CrFeNi8 (P4/n)

CrFeNi8 was derived from CrCo4 (I4/m) by replacing Co by Ni, then making a 2 + 2 superlattice of Cr and Fe (001) planes.

How was it computed?
The geometry is from r2SCAN (VASP, 450 eV cutoff) under symmetry constraints. Values from the machine-learned potential SevenNet-l3i5 follow a separate relaxation.

Computing times, on virtual CPUs of a shared Intel Xeon server
Method | k-points | One run
r2SCAN (VASP) | 6×6×5 | not given
MS0 (VASP) | 6×6×5 | not given
SevenNet-l3i5 | n/a | 1.3 s on 1 CPU
PBEsol+DMFT (w2dynamics) | 6×6×6 | 19 min on 16 CPUs
One run is the wall time to compute the 20-atom cell from scratch, at fixed geometry with those k-points, plus any analysis of its bands, orbitals and charges, which differs between methods. DMFT's k-points and times are for primitive cells, which can have fewer atoms, and one run covers its bands and all the iterations of its loop.

r2SCAN tends to overstate a metal's moments. Bulk CrFeNi8 (2 + 2 superlattice) was computed with parallel spins. At its relaxed geometry under PBEsol, one antiparallel start ends about 40 meV per magnetic atom higher, and no other order was tried. That test may not hold for r2SCAN, which finds much larger moments.

Where are the atoms?
The crystal is tetragonal (P4/n). Its primitive cell in POSCAR format:
CrFeNi8
1.0
5.5585 0 0
0 5.5585 0
0 0 7.0727
Fe Cr Ni
2 2 16
Direct
0 0 0.0002
0.5 0.5 0.2498
0 0 0.4995
0.5 0.5 0.7505
0.8028 0.6021 0.002
0.8034 0.5968 0.4981
0.3028 0.1021 0.248
0.3034 0.0968 0.7519
0.1972 0.3979 0.002
0.1966 0.4032 0.4981
0.6972 0.8979 0.248
0.6966 0.9032 0.7519
0.3979 0.8028 0.002
0.4032 0.8034 0.4981
0.8979 0.3028 0.248
0.9032 0.3034 0.7519
0.6021 0.1972 0.002
0.5968 0.1966 0.4981
0.1021 0.6972 0.248
0.0968 0.6966 0.7519

What does the calculation predict?
Property | Method and value
Formation energy (eV/atom) | r2SCAN gives 0.006, SevenNet-l3i5 gives −0.087
Spin moment per atom (μB) | r2SCAN gives 1.11
Volume per atom (Å³) | r2SCAN gives 10.93, SevenNet-l3i5 gives 10.91
Bulk modulus (GPa) | SevenNet-l3i5 gives 200

It has no band gap in r2SCAN, and the states at the Fermi level are mainly Ni d. Dynamical mean-field theory (PBEsol+DMFT in w2dynamics; U = 4.5 eV and J = 0.7 eV on Cr d; U = 6.6 eV and J = 0.82 eV on Fe d; U = 8.5 eV and J = 0.93 eV on Ni d) describes the paramagnet at 600 K. Such results depend on U and J. The paramagnet is a metal whose carriers scatter off the localised d electrons of Fe, so no mass enhancement is given. It has unscreened d moments of up to 2.4 μB.

What is known of its stability?
At 0 K, SevenNet-l3i5 finds no imaginary vibration in a supercell of 80 atoms.